Relaxed structures: ScGaN2

In ScGaN2, one N atom in 14 was replaced by C, O or S. All runs used one cell of 28 atoms, in which the atoms and the lattice relaxed.

C substituting for N in ScGaN2 (R-3m), 1 in 14, relaxed in PBE (VASP):
{"group": "R3", "cell": {"a": 8.358, "c": 14.922}, "sites": [["C", "3a", 0, 0, 0.2586], ["Ga", "3a", 0, 0, 0.0003], ["Ga", "9b", 0.0471, 0.8104, 0.6663], ["Ga", "9b", 0.1427, 0.4271, 0.9973], ["N", "3a", 0, 0, 0.7469], ["N", "9b", 0.0447, 0.8099, 0.9196], ["N", "9b", 0.0483, 0.8066, 0.4159], ["N", "9b", 0.1424, 0.4293, 0.747], ["N", "9b", 0.1437, 0.4319, 0.2527], ["Sc", "3a", 0, 0, 0.4984], ["Sc", "9b", 0.0474, 0.8077, 0.1667], ["Sc", "9b", 0.1431, 0.4284, 0.4997]]}
